Relaxed structures: PtNiAl3

Biaxial strain was applied to PtNiAl3 in the (11-20) plane. Positive strain is tensile. The atoms and the rest of the lattice relaxed, so that the only stress is the imposed one.

PtNiAl3 (P3m1), -0.5% biaxial strain in the (11-20) plane, relaxed in PBEsol:
{"group": "Cm", "cell": {"a": 7.081, "b": 4.124, "c": 5.015, "beta": 90.0}, "sites": [["Al", "2a", 0.1677, 0.5, 0.3633], ["Al", "2a", 0.3329, 0, 0.6519], ["Al", "2a", 0.4996, 0.5, 0.98], ["Ni", "2a", 0.1664, 0.5, 0.8492], ["Pt", "2a", 0.3334, 0, 0.1557]]}

PtNiAl3 (P3m1), -1% biaxial strain in the (11-20) plane, relaxed in PBEsol:
{"group": "Cm", "cell": {"a": 7.045, "b": 4.14, "c": 4.99, "beta": 90.0}, "sites": [["Al", "2a", 0.1688, 0.5, 0.3635], ["Al", "2a", 0.3324, 0, 0.6517], ["Al", "2a", 0.4992, 0.5, 0.9797], ["Ni", "2a", 0.1662, 0.5, 0.8496], ["Pt", "2a", 0.3335, 0, 0.1556]]}

PtNiAl3 (P3m1), -1.5% biaxial strain in the (11-20) plane, relaxed in PBEsol:
{"group": "Cm", "cell": {"a": 7.01, "b": 4.155, "c": 4.964, "beta": 90.0}, "sites": [["Al", "2a", 0.1698, 0.5, 0.3637], ["Al", "2a", 0.3319, 0, 0.6516], ["Al", "2a", 0.4987, 0.5, 0.9793], ["Ni", "2a", 0.1659, 0.5, 0.8499], ["Pt", "2a", 0.3336, 0, 0.1555]]}

PtNiAl3 (P3m1), -1.5% biaxial strain in the (11-20) plane, relaxed in r2SCAN:
{"group": "Cm", "cell": {"a": 7.018, "b": 4.159, "c": 4.969, "beta": 90.0}, "sites": [["Al", "2a", 0.1696, 0.5, 0.3631], ["Al", "2a", 0.3321, 0, 0.6522], ["Al", "2a", 0.4988, 0.5, 0.9793], ["Ni", "2a", 0.1661, 0.5, 0.8487], ["Pt", "2a", 0.3334, 0, 0.1566]]}

PtNiAl3 (P3m1), -1.5% biaxial strain in the (11-20) plane, other dimensions held, relaxed in PBEsol:
{"group": "Cm", "cell": {"a": 7.01, "b": 4.109, "c": 4.964, "beta": 90.0}, "sites": [["Al", "2a", 0.1685, 0.5, 0.3644], ["Al", "2a", 0.3325, 0, 0.6518], ["Al", "2a", 0.4993, 0.5, 0.978], ["Ni", "2a", 0.1662, 0.5, 0.8497], ["Pt", "2a", 0.3335, 0, 0.1561]]}
